Relaxed structures: Nb3Al

In Nb3Al, one Nb atom in 24 was replaced by Co or Re. All runs used one cell of 32 atoms, in which the atoms and the lattice relaxed.

Nb3Al (Pm-3n), relaxed in GAM (VASP):
{"group": "Pm-3n", "cell": {"a": 5.19}, "sites": [["Al", "2a", 0, 0, 0], ["Nb", "6d", 0, 0.25, 0.5]]}

Co substituting for Nb in Nb3Al (Pm-3n), 1 in 24, relaxed in r2SCAN (our DFT code):
{"group": "I-4m2", "cell": {"a": 10.304, "c": 10.33}, "sites": [["Al", "8i", 0, 0.2501, 0.3742], ["Al", "8i", 0, 0.255, 0.875], ["Co", "2d", 0, 0.5, 0.75], ["Nb", "2a", 0, 0, 0], ["Nb", "2b", 0, 0, 0.5], ["Nb", "2c", 0, 0.5, 0.25], ["Nb", "4e", 0, 0, 0.2424], ["Nb", "4f", 0, 0.5, 0.5044], ["Nb", "16j", 0.1221, 0.2494, 0.6262], ["Nb", "16j", 0.1267, 0.252, 0.1231]]}

Co substituting for Nb in Nb3Al (Pm-3n), 1 in 24, relaxed in PBEsol (our DFT code):
{"group": "I-4m2", "cell": {"a": 10.23, "c": 10.241}, "sites": [["Al", "8i", 0, 0.2504, 0.3747], ["Al", "8i", 0, 0.2543, 0.8746], ["Co", "2d", 0, 0.5, 0.75], ["Nb", "2a", 0, 0, 0], ["Nb", "2b", 0, 0, 0.5], ["Nb", "2c", 0, 0.5, 0.25], ["Nb", "4e", 0, 0, 0.2448], ["Nb", "4f", 0, 0.5, 0.505], ["Nb", "16j", 0.123, 0.2498, 0.6262], ["Nb", "16j", 0.126, 0.2517, 0.1232]]}

Co substituting for Nb in Nb3Al (Pm-3n), 1 in 24, relaxed in GAM (VASP):
{"group": "I-4m2", "cell": {"a": 10.335, "c": 10.319}, "sites": [["Al", "8i", 0, 0.2507, 0.375], ["Al", "8i", 0, 0.2528, 0.875], ["Co", "2d", 0, 0.5, 0.75], ["Nb", "2a", 0, 0, 0], ["Nb", "2b", 0, 0, 0.5], ["Nb", "2c", 0, 0.5, 0.25], ["Nb", "4e", 0, 0, 0.2459], ["Nb", "4f", 0, 0.5, 0.5058], ["Nb", "16j", 0.1237, 0.2496, 0.6261], ["Nb", "16j", 0.126, 0.2518, 0.1232]]}

Co substituting for Nb in Nb3Al (Pm-3n), 1 in 24, relaxed in r2SCAN+rVV10 (our DFT code):
{"group": "I-4m2", "cell": {"a": 10.281, "c": 10.305}, "sites": [["Al", "8i", 0, 0.2502, 0.3743], ["Al", "8i", 0, 0.2549, 0.875], ["Co", "2d", 0, 0.5, 0.75], ["Nb", "2a", 0, 0, 0], ["Nb", "2b", 0, 0, 0.5], ["Nb", "2c", 0, 0.5, 0.25], ["Nb", "4e", 0, 0, 0.2429], ["Nb", "4f", 0, 0.5, 0.5044], ["Nb", "16j", 0.1222, 0.2497, 0.6263], ["Nb", "16j", 0.1266, 0.2518, 0.1232]]}

Co substituting for Nb in Nb3Al (Pm-3n), 1 in 24, relaxed in HSE06 (our DFT code):
{"group": "I-4m2", "cell": {"a": 10.265, "c": 10.295}, "sites": [["Al", "8i", 0, 0.2495, 0.3729], ["Al", "8i", 0, 0.2565, 0.876], ["Co", "2d", 0, 0.5, 0.75], ["Nb", "2a", 0, 0, 0], ["Nb", "2b", 0, 0, 0.5], ["Nb", "2c", 0, 0.5, 0.25], ["Nb", "4e", 0, 0, 0.2382], ["Nb", "4f", 0, 0.5, 0.5008], ["Nb", "16j", 0.1198, 0.249, 0.6254], ["Nb", "16j", 0.1289, 0.2517, 0.1231]]}

Co substituting for Nb in Nb3Al (Pm-3n), 1 in 24, relaxed in HISS (our DFT code):
{"group": "I-4m2", "cell": {"a": 10.273, "c": 10.263}, "sites": [["Al", "8i", 0, 0.2489, 0.3724], ["Al", "8i", 0, 0.2577, 0.8772], ["Co", "2d", 0, 0.5, 0.75], ["Nb", "2a", 0, 0, 0], ["Nb", "2b", 0, 0, 0.5], ["Nb", "2c", 0, 0.5, 0.25], ["Nb", "4e", 0, 0, 0.2366], ["Nb", "4f", 0, 0.5, 0.0022], ["Nb", "16j", 0.119, 0.2493, 0.625], ["Nb", "16j", 0.1314, 0.2508, 0.1239]]}

Re substituting for Nb in Nb3Al (Pm-3n), 1 in 24, relaxed in r2SCAN (our DFT code):
{"group": "I-4m2", "cell": {"a": 10.289, "c": 10.426}, "sites": [["Al", "8i", 0, 0.2503, 0.3751], ["Al", "8i", 0, 0.2539, 0.8743], ["Nb", "2a", 0, 0, 0], ["Nb", "2b", 0, 0, 0.5], ["Nb", "2c", 0, 0.5, 0.25], ["Nb", "4e", 0, 0, 0.2474], ["Nb", "4f", 0, 0.5, 0.5037], ["Nb", "16j", 0.1215, 0.2516, 0.6271], ["Nb", "16j", 0.1236, 0.2513, 0.124], ["Re", "2d", 0, 0.5, 0.75]]}

Re substituting for Nb in Nb3Al (Pm-3n), 1 in 24, relaxed in PBEsol (our DFT code):
{"group": "I-4m2", "cell": {"a": 10.227, "c": 10.315}, "sites": [["Al", "8i", 0, 0.2504, 0.3753], ["Al", "8i", 0, 0.2537, 0.8745], ["Nb", "2a", 0, 0, 0], ["Nb", "2b", 0, 0, 0.5], ["Nb", "2c", 0, 0.5, 0.25], ["Nb", "4e", 0, 0, 0.2484], ["Nb", "4f", 0, 0.5, 0.5028], ["Nb", "16j", 0.1225, 0.2515, 0.627], ["Nb", "16j", 0.1244, 0.2507, 0.1243], ["Re", "2d", 0, 0.5, 0.75]]}

Re substituting for Nb in Nb3Al (Pm-3n), 1 in 24, relaxed in GAM (VASP):
{"group": "I-4m2", "cell": {"a": 10.324, "c": 10.39}, "sites": [["Al", "8i", 0, 0.2505, 0.3752], ["Al", "8i", 0, 0.2536, 0.8744], ["Nb", "2a", 0, 0, 0], ["Nb", "2b", 0, 0, 0.5], ["Nb", "2c", 0, 0.5, 0.25], ["Nb", "4e", 0, 0, 0.2486], ["Nb", "4f", 0, 0.5, 0.5034], ["Nb", "16j", 0.1228, 0.252, 0.6269], ["Nb", "16j", 0.1248, 0.2506, 0.1242], ["Re", "2d", 0, 0.5, 0.75]]}

Re substituting for Nb in Nb3Al (Pm-3n), 1 in 24, relaxed in r2SCAN+rVV10 (our DFT code):
{"group": "I-4m2", "cell": {"a": 10.27, "c": 10.391}, "sites": [["Al", "8i", 0, 0.2503, 0.3751], ["Al", "8i", 0, 0.254, 0.8745], ["Nb", "2a", 0, 0, 0], ["Nb", "2b", 0, 0, 0.5], ["Nb", "2c", 0, 0.5, 0.25], ["Nb", "4e", 0, 0, 0.2473], ["Nb", "4f", 0, 0.5, 0.5031], ["Nb", "16j", 0.1217, 0.2515, 0.6271], ["Nb", "16j", 0.1241, 0.2509, 0.1242], ["Re", "2d", 0, 0.5, 0.75]]}

Re substituting for Nb in Nb3Al (Pm-3n), 1 in 24, relaxed in HSE06 (our DFT code):
{"group": "I-4m2", "cell": {"a": 10.215, "c": 10.468}, "sites": [["Al", "8i", 0, 0.2505, 0.3754], ["Al", "8i", 0, 0.2537, 0.8748], ["Nb", "2a", 0, 0, 0], ["Nb", "2b", 0, 0, 0.5], ["Nb", "2c", 0, 0.5, 0.25], ["Nb", "4e", 0, 0, 0.2452], ["Nb", "4f", 0, 0.5, 0.5055], ["Nb", "16j", 0.1196, 0.2509, 0.628], ["Nb", "16j", 0.1213, 0.2519, 0.1237], ["Re", "2d", 0, 0.5, 0.75]]}
